YTiO2S (P4/mmm)

This crystal was built from LaTiO2S (P4/mmm; itself made from LaTiO3 by substitution) by replacing La by Y.

VASP relaxed the cell in PBE, with PBE PAW potentials (O, S, Ti_sv, Y_sv), a 520 eV cutoff, Gaussian smearing of 0.1 eV. A copy was also relaxed with the machine-learned potential MACE-MPA-0.

Computing times, on virtual CPUs of a shared server
Method | k-points | One run
PBE (VASP) | 10×10×8 | 89 s on 1 CPU
MACE-MPA-0 | n/a | under 1 s on 1 CPU
One run is the wall time to compute the 5-atom cell from scratch, at fixed geometry with those k-points, plus any analysis of its bands, orbitals and charges, which differs between methods.

A machine-learned potential finds that this structure, once disturbed, distorts and gains at least 272 meV per atom. The density of states is a broadened average over interpolated bands, and can be 20% or more from the value at the Fermi level itself. The formation energy's elemental references include the S8 molecule.

data_YTiO2S
_symmetry_space_group_name_H-M 'P4/mmm'
_symmetry_Int_Tables_number 123
_cell_length_a 3.889
_cell_length_b 3.889
_cell_length_c 4.845
_cell_angle_alpha 90
_cell_angle_beta 90
_cell_angle_gamma 90
loop_
_atom_site_label
_atom_site_fract_x
_atom_site_fract_y
_atom_site_fract_z
O1 0 0.5 0.5
S1 0.5 0.5 0
Ti1 0.5 0.5 0.5
Y1 0 0 0

Property | Method and value
Formation energy (eV/atom) | PBE gives −2.386, MACE-MPA-0 gives −2.462
Volume per atom (Å³) | PBE gives 14.65, MACE-MPA-0 gives 14.65
Bulk modulus (GPa) | MACE-MPA-0 gives 131
Density of states at E_F (states/eV per atom) | PBE gives 0.34
Highest phonon at Γ (cm⁻¹) | MACE-MPA-0 gives 439

It has no band gap in PBE, and the states at the Fermi level are mainly Ti d and Y d.

At 0 K, local-orbital PBE in the program SIESTA finds it unstable, with imaginary vibration at the zone centre (down to 165i cm⁻¹).